Relaxed structures: CoCuAl5

In CoCuAl5, every Cu atom was replaced by Ni, Rh or Ag. Each began in the structure of CoCuAl5, and the atoms and the lattice relaxed within its symmetry.

CoCuAl5 (R3m), spin-polarized, relaxed in PBEsol (VASP):
{"group": "R3m", "cell": {"a": 2.806, "c": 43.604}, "sites": [["Al", "3a", 0, 0, 0.1464], ["Al", "3a", 0, 0, 0.291], ["Al", "3a", 0, 0, 0.4271], ["Al", "3a", 0, 0, 0.5708], ["Al", "3a", 0, 0, 0.7069], ["Co", "3a", 0, 0, 0.9991], ["Cu", "3a", 0, 0, 0.8586]]}

CoNiAl5 (R3m), spin-polarized, relaxed in r2SCAN (VASP):
{"group": "R3m", "cell": {"a": 2.785, "c": 42.963}, "sites": [["Al", "3a", 0, 0, 0.2918], ["Al", "3a", 0, 0, 0.4319], ["Al", "3a", 0, 0, 0.5713], ["Al", "3a", 0, 0, 0.7107], ["Al", "3a", 0, 0, 0.8514], ["Co", "3a", 0, 0, 0.001], ["Ni", "3a", 0, 0, 0.1419]]}

CoNiAl5 (R3m), spin-polarized, relaxed in PBEsol (VASP):
{"group": "R3m", "cell": {"a": 2.799, "c": 42.775}, "sites": [["Al", "3a", 0, 0, 0.2925], ["Al", "3a", 0, 0, 0.4318], ["Al", "3a", 0, 0, 0.5715], ["Al", "3a", 0, 0, 0.7102], ["Al", "3a", 0, 0, 0.8512], ["Co", "3a", 0, 0, 0.0011], ["Ni", "3a", 0, 0, 0.1417]]}

CoRhAl5 (R3m), spin-polarized, relaxed in PBEsol (VASP):
{"group": "R3m", "cell": {"a": 2.835, "c": 43.267}, "sites": [["Al", "3a", 0, 0, 0.2929], ["Al", "3a", 0, 0, 0.43], ["Al", "3a", 0, 0, 0.5726], ["Al", "3a", 0, 0, 0.7091], ["Al", "3a", 0, 0, 0.8529], ["Co", "3a", 0, 0, 0.0008], ["Rh", "3a", 0, 0, 0.1416]]}

CoAgAl5 (R3m), spin-polarized, relaxed in PBEsol (VASP):
{"group": "R3m", "cell": {"a": 2.848, "c": 44.824}, "sites": [["Ag", "3a", 0, 0, 0.1413], ["Al", "3a", 0, 0, 0.2938], ["Al", "3a", 0, 0, 0.4248], ["Al", "3a", 0, 0, 0.5754], ["Al", "3a", 0, 0, 0.7066], ["Al", "3a", 0, 0, 0.8579], ["Co", "3a", 0, 0, 0.0002]]}

CoAgAl5 (R3m), held on the lattice of CoCuAl5, spin-polarized, relaxed in r2SCAN (VASP):
{"group": "R3m", "cell": {"a": 2.796, "c": 43.727}, "sites": [["Ag", "3a", 0, 0, 0.8582], ["Al", "3a", 0, 0, 0.1415], ["Al", "3a", 0, 0, 0.2925], ["Al", "3a", 0, 0, 0.425], ["Al", "3a", 0, 0, 0.5751], ["Al", "3a", 0, 0, 0.7075], ["Co", "3a", 0, 0, 0.0002]]}

CoAgAl5 (R3m), held on the lattice of CoCuAl5, spin-polarized, relaxed in PBEsol (VASP):
{"group": "R3m", "cell": {"a": 2.806, "c": 43.6}, "sites": [["Ag", "3a", 0, 0, 0.8584], ["Al", "3a", 0, 0, 0.1419], ["Al", "3a", 0, 0, 0.2929], ["Al", "3a", 0, 0, 0.4249], ["Al", "3a", 0, 0, 0.5751], ["Al", "3a", 0, 0, 0.7069], ["Co", "3a", 0, 0, 0]]}
